Relaxed structures: WMoS2Se2

A uniaxial stress strained WMoS2Se2 along [1-100]. Positive strain is tensile. Indices refer to the conventional cell of the ordered crystal (P-6m2). The atoms and the rest of the lattice relaxed, so that the only stress is the imposed one.

WMoS2Se2 (P-6m2), -0.5% uniaxial strain along [1-100], relaxed in r2SCAN+D3(BJ) (VASP):
{"group": "Amm2", "cell": {"a": 12.695, "b": 3.237, "c": 5.573}, "sites": [["Mo", "2b", 0.5, 0, 0.6666], ["S", "4c", 0.379, 0, 0.3329], ["Se", "4c", 0.1333, 0, 0.6671], ["W", "2a", 0, 0, 0.3333]]}

WMoS2Se2 (P-6m2), -0.5% uniaxial strain along [1-100], relaxed in rev-vdW-DF2 (VASP):
{"group": "Amm2", "cell": {"a": 12.708, "b": 3.238, "c": 5.574}, "sites": [["Mo", "2b", 0.5, 0, 0.6666], ["S", "4c", 0.3781, 0, 0.3329], ["Se", "4c", 0.135, 0, 0.6672], ["W", "2a", 0, 0, 0.3334]]}

WMoS2Se2 (P-6m2), +0.5% uniaxial strain along [1-100], relaxed in r2SCAN+D3(BJ) (VASP):
{"group": "Amm2", "cell": {"a": 12.678, "b": 3.23, "c": 5.629}, "sites": [["Mo", "2b", 0.5, 0, 0.3331], ["S", "4c", 0.3792, 0, 0.6661], ["Se", "4c", 0.1331, 0, 0.3339], ["W", "2a", 0, 0, 0.6669]]}

WMoS2Se2 (P-6m2), +0.5% uniaxial strain along [1-100], relaxed in rev-vdW-DF2 (VASP):
{"group": "Amm2", "cell": {"a": 12.687, "b": 3.231, "c": 5.63}, "sites": [["Mo", "2b", 0.5, 0, 0.3332], ["S", "4c", 0.3782, 0, 0.6662], ["Se", "4c", 0.1348, 0, 0.3338], ["W", "2a", 0, 0, 0.6667]]}

WMoS2Se2 (P-6m2), +1% uniaxial strain along [1-100], relaxed in r2SCAN+D3(BJ) (VASP):
{"group": "Amm2", "cell": {"a": 12.668, "b": 3.227, "c": 5.657}, "sites": [["Mo", "2b", 0.5, 0, 0.3328], ["S", "4c", 0.3792, 0, 0.6656], ["Se", "4c", 0.133, 0, 0.3345], ["W", "2a", 0, 0, 0.667]]}

WMoS2Se2 (P-6m2), +1% uniaxial strain along [1-100], relaxed in rev-vdW-DF2 (VASP):
{"group": "Amm2", "cell": {"a": 12.677, "b": 3.228, "c": 5.658}, "sites": [["Mo", "2b", 0.5, 0, 0.3331], ["S", "4c", 0.3782, 0, 0.6658], ["Se", "4c", 0.1347, 0, 0.3343], ["W", "2a", 0, 0, 0.6668]]}

WMoS2Se2 (P-6m2), +1% uniaxial strain along [1-100], other dimensions held, relaxed in r2SCAN+D3(BJ) (VASP):
{"group": "Amm2", "cell": {"a": 12.687, "b": 3.234, "c": 5.657}, "sites": [["Mo", "2b", 0.5, 0, 0.3329], ["S", "4c", 0.3795, 0, 0.6658], ["Se", "4c", 0.1327, 0, 0.3343], ["W", "2a", 0, 0, 0.667]]}

WMoS2Se2 (P-6m2), +1% uniaxial strain along [1-100], other dimensions held, relaxed in rev-vdW-DF2 (VASP):
{"group": "Amm2", "cell": {"a": 12.712, "b": 3.234, "c": 5.658}, "sites": [["Mo", "2b", 0.5, 0, 0.3332], ["S", "4c", 0.3786, 0, 0.666], ["Se", "4c", 0.1343, 0, 0.334], ["W", "2a", 0, 0, 0.6667]]}
